Crystal record: SnZnTe2 (I4/mcm)

SnZnTe2 was derived from SnZnSe2 (I4/mcm; itself made from InTe by substitution) by replacing Se by Te.

PBE: plane-wave DFT (VASP), gave the structure
PET-OMAD-S: machine-learned potential, relaxed for itself
r2SCAN: meta-GGA DFT (VASP), at the PBE geometry

Computing times, on virtual CPUs of a shared server
Method | k-points | One run
PBE (VASP) | 8×8×8 | 5.2 min on 1 CPU
r2SCAN (VASP) | 8×8×8 | 7.3 min on 4 CPUs
PET-OMAD-S | n/a | under 1 s on 1 CPU
One run is the wall time to compute the 8-atom cell from scratch, at fixed geometry with those k-points, plus any analysis of its bands, orbitals and charges, which differs between methods.

A machine-learned potential finds that this structure, once disturbed, distorts and gains at least 331 meV per atom. The density of states is a broadened average over interpolated bands, and can be 20% or more from the value at the Fermi level itself.

Property | PBE | PET-OMAD-S | r2SCAN
Formation energy (eV/atom) | 0.067 | 0.063 | n/a
Volume per atom (Å³) | 28.74 | 25.65 | n/a
Density of states within 0.4 eV of E_F (states/eV per atom) | 0.45 | n/a | 0.41

It has no band gap in PBE, and the states at the Fermi level are mainly Te p and Zn s.

At 0 K, PET-OMAD-S finds it unstable, with imaginary vibration at the zone centre (down to 99i cm⁻¹). In PBE it is unstable against its elements.

The crystal is tetragonal (I4/mcm). Its primitive cell in extended XYZ format, in Å:
8
Lattice="-3.9465 3.9465 3.6903 3.9465 -3.9465 3.6903 3.9465 3.9465 -3.6903" pbc="T T T"
Zn 0 0 5.535
Zn 0 0 1.845
Te 1.631 5.578 0
Te 2.315 1.631 0
Te 1.631 2.315 3.69
Te 2.315 -1.631 3.69
Sn 3.946 0 1.845
Sn 0 3.946 1.845